Relaxed structures: Ba2AgIn7

In Ba2AgIn7, one In atom in 21 (site 1 of 5) was replaced by Mg, Zn or Sn. All runs used one cell of 30 atoms, in which the atoms and the lattice relaxed.

Ba2AgIn7 (C222), relaxed in r2SCAN:
{"group": "C222", "cell": {"a": 6.955, "b": 6.978, "c": 12.077}, "sites": [["Ag", "2a", 0, 0, 0], ["Ba", "4k", 0.25, 0.25, 0.2454], ["In", "2b", 0, 0.5, 0], ["In", "2c", 0, 0.5, 0.5], ["In", "2d", 0, 0, 0.5], ["In", "4k", 0.25, 0.25, 0.6386], ["In", "4k", 0.25, 0.25, 0.8752]]}

Ba2AgIn7 (C222), relaxed in PBEsol:
{"group": "C222", "cell": {"a": 6.86, "b": 6.888, "c": 11.95}, "sites": [["Ag", "2a", 0, 0, 0], ["Ba", "4k", 0.25, 0.25, 0.2453], ["In", "2b", 0, 0.5, 0], ["In", "2c", 0, 0.5, 0.5], ["In", "2d", 0, 0, 0.5], ["In", "4k", 0.25, 0.25, 0.6396], ["In", "4k", 0.25, 0.25, 0.8753]]}

Ba2AgIn7 (C222), relaxed in HSE06:
{"group": "C222", "cell": {"a": 6.94, "b": 6.959, "c": 12.19}, "sites": [["Ag", "2a", 0, 0, 0], ["Ba", "4k", 0.25, 0.25, 0.246], ["In", "2b", 0, 0.5, 0], ["In", "2c", 0, 0.5, 0.5], ["In", "2d", 0, 0, 0.5], ["In", "4k", 0.25, 0.25, 0.6394], ["In", "4k", 0.25, 0.25, 0.8738]]}

Mg substituting for In (site 1 of 5) in Ba2AgIn7 (C222), 1 in 21, relaxed in r2SCAN:
{"group": "C222", "cell": {"a": 6.955, "b": 20.894, "c": 12.086}, "sites": [["Ag", "2a", 0, 0, 0], ["Ag", "4g", 0, 0.3388, 0], ["Ba", "4k", 0.25, 0.25, 0.7583], ["Ba", "8l", 0.2489, 0.0835, 0.2484], ["In", "2c", 0, 0.5, 0.5], ["In", "2d", 0, 0, 0.5], ["In", "4g", 0, 0.1636, 0], ["In", "4h", 0, 0.1685, 0.5], ["In", "4h", 0, 0.3321, 0.5], ["In", "4k", 0.25, 0.25, 0.1184], ["In", "4k", 0.25, 0.25, 0.3572], ["In", "8l", 0.2489, 0.0844, 0.6379], ["In", "8l", 0.2494, 0.4189, 0.8742], ["Mg", "2b", 0, 0.5, 0]]}

Mg substituting for In (site 1 of 5) in Ba2AgIn7 (C222), 1 in 21, relaxed in PBEsol:
{"group": "C222", "cell": {"a": 6.86, "b": 20.628, "c": 11.961}, "sites": [["Ag", "2a", 0, 0, 0], ["Ag", "4g", 0, 0.3386, 0], ["Ba", "4k", 0.25, 0.25, 0.7588], ["Ba", "8l", 0.2489, 0.0836, 0.2486], ["In", "2c", 0, 0.5, 0.5], ["In", "2d", 0, 0, 0.5], ["In", "4g", 0, 0.163, 0], ["In", "4h", 0, 0.1687, 0.5], ["In", "4h", 0, 0.3318, 0.5], ["In", "4k", 0.25, 0.25, 0.1177], ["In", "4k", 0.25, 0.25, 0.3555], ["In", "8l", 0.2489, 0.419, 0.8737], ["In", "8l", 0.249, 0.0845, 0.6385], ["Mg", "2b", 0, 0.5, 0]]}

Mg substituting for In (site 1 of 5) in Ba2AgIn7 (C222), 1 in 21, relaxed in HSE06:
{"group": "C222", "cell": {"a": 6.951, "b": 20.897, "c": 12.169}, "sites": [["Ag", "2a", 0, 0, 0], ["Ag", "4g", 0, 0.3379, 0], ["Ba", "4k", 0.25, 0.25, 0.757], ["Ba", "8l", 0.249, 0.0834, 0.2485], ["In", "2c", 0, 0.5, 0.5], ["In", "2d", 0, 0, 0.5], ["In", "4g", 0, 0.1642, 0], ["In", "4h", 0, 0.1682, 0.5], ["In", "4h", 0, 0.3324, 0.5], ["In", "4k", 0.25, 0.25, 0.1207], ["In", "4k", 0.25, 0.25, 0.3573], ["In", "8l", 0.2489, 0.0844, 0.6388], ["In", "8l", 0.2495, 0.4184, 0.8735], ["Mg", "2b", 0, 0.5, 0]]}

Zn substituting for In (site 1 of 5) in Ba2AgIn7 (C222), 1 in 21, relaxed in r2SCAN:
{"group": "C222", "cell": {"a": 6.951, "b": 20.874, "c": 11.973}, "sites": [["Ag", "2a", 0, 0, 0], ["Ag", "4g", 0, 0.3311, 0], ["Ba", "4k", 0.25, 0.25, 0.7544], ["Ba", "8l", 0.2489, 0.0833, 0.2421], ["In", "2c", 0, 0.5, 0.5], ["In", "2d", 0, 0, 0.5], ["In", "4g", 0, 0.1654, 0], ["In", "4h", 0, 0.1652, 0.5], ["In", "4h", 0, 0.335, 0.5], ["In", "4k", 0.25, 0.25, 0.1253], ["In", "4k", 0.25, 0.25, 0.3632], ["In", "8l", 0.2353, 0.4201, 0.8836], ["In", "8l", 0.2499, 0.0827, 0.643], ["Zn", "2b", 0, 0.5, 0]]}

Zn substituting for In (site 1 of 5) in Ba2AgIn7 (C222), 1 in 21, relaxed in PBEsol:
{"group": "C222", "cell": {"a": 6.859, "b": 20.619, "c": 11.838}, "sites": [["Ag", "2a", 0, 0, 0], ["Ag", "4g", 0, 0.331, 0], ["Ba", "4k", 0.25, 0.25, 0.7549], ["Ba", "8l", 0.2487, 0.0833, 0.242], ["In", "2c", 0, 0.5, 0.5], ["In", "2d", 0, 0, 0.5], ["In", "4g", 0, 0.1652, 0], ["In", "4h", 0, 0.1652, 0.5], ["In", "4h", 0, 0.3351, 0.5], ["In", "4k", 0.25, 0.25, 0.1251], ["In", "4k", 0.25, 0.25, 0.3623], ["In", "8l", 0.2347, 0.4203, 0.8837], ["In", "8l", 0.2498, 0.0828, 0.6441], ["Zn", "2b", 0, 0.5, 0]]}

Zn substituting for In (site 1 of 5) in Ba2AgIn7 (C222), 1 in 21, relaxed in HSE06:
{"group": "C222", "cell": {"a": 6.953, "b": 20.886, "c": 12.051}, "sites": [["Ag", "2a", 0, 0, 0], ["Ag", "4g", 0, 0.3313, 0], ["Ba", "4k", 0.25, 0.25, 0.754], ["Ba", "8l", 0.2489, 0.0833, 0.2427], ["In", "2c", 0, 0.5, 0.5], ["In", "2d", 0, 0, 0.5], ["In", "4g", 0, 0.1657, 0], ["In", "4h", 0, 0.1654, 0.5], ["In", "4h", 0, 0.3349, 0.5], ["In", "4k", 0.25, 0.25, 0.1261], ["In", "4k", 0.25, 0.25, 0.3625], ["In", "8l", 0.2368, 0.4197, 0.882], ["In", "8l", 0.2498, 0.0828, 0.6431], ["Zn", "2b", 0, 0.5, 0]]}

Sn substituting for In (site 1 of 5) in Ba2AgIn7 (C222), 1 in 21, relaxed in r2SCAN:
{"group": "C222", "cell": {"a": 6.931, "b": 20.863, "c": 12.164}, "sites": [["Ag", "2a", 0, 0, 0], ["Ag", "4g", 0, 0.3306, 0], ["Ba", "4k", 0.25, 0.25, 0.7521], ["Ba", "8l", 0.2499, 0.0832, 0.2445], ["In", "2c", 0, 0.5, 0.5], ["In", "2d", 0, 0, 0.5], ["In", "4g", 0, 0.1695, 0], ["In", "4h", 0, 0.1656, 0.5], ["In", "4h", 0, 0.334, 0.5], ["In", "4k", 0.25, 0.25, 0.13], ["In", "4k", 0.25, 0.25, 0.3638], ["In", "8l", 0.2473, 0.0849, 0.8749], ["In", "8l", 0.249, 0.4175, 0.6393], ["Sn", "2b", 0, 0.5, 0]]}

Sn substituting for In (site 1 of 5) in Ba2AgIn7 (C222), 1 in 21, relaxed in PBEsol:
{"group": "C222", "cell": {"a": 6.837, "b": 20.574, "c": 12.05}, "sites": [["Ag", "2a", 0, 0, 0], ["Ag", "4g", 0, 0.3309, 0], ["Ba", "4k", 0.25, 0.25, 0.7521], ["Ba", "8l", 0.2499, 0.4168, 0.2443], ["In", "2c", 0, 0.5, 0.5], ["In", "2d", 0, 0, 0.5], ["In", "4g", 0, 0.1698, 0], ["In", "4h", 0, 0.1655, 0.5], ["In", "4h", 0, 0.3342, 0.5], ["In", "4k", 0.25, 0.25, 0.1303], ["In", "4k", 0.25, 0.25, 0.363], ["In", "8l", 0.2469, 0.085, 0.875], ["In", "8l", 0.2492, 0.4174, 0.6406], ["Sn", "2b", 0, 0.5, 0]]}

Sn substituting for In (site 1 of 5) in Ba2AgIn7 (C222), 1 in 21, relaxed in HSE06:
{"group": "C222", "cell": {"a": 6.921, "b": 20.798, "c": 12.265}, "sites": [["Ag", "2a", 0, 0, 0], ["Ag", "4g", 0, 0.331, 0], ["Ba", "4k", 0.25, 0.25, 0.7522], ["Ba", "8l", 0.2499, 0.0833, 0.2451], ["In", "2c", 0, 0.5, 0.5], ["In", "2d", 0, 0, 0.5], ["In", "4g", 0, 0.1691, 0], ["In", "4h", 0, 0.1658, 0.5], ["In", "4h", 0, 0.3338, 0.5], ["In", "4k", 0.25, 0.25, 0.1305], ["In", "4k", 0.25, 0.25, 0.3624], ["In", "8l", 0.2476, 0.0846, 0.8735], ["In", "8l", 0.2489, 0.4174, 0.6399], ["Sn", "2b", 0, 0.5, 0]]}
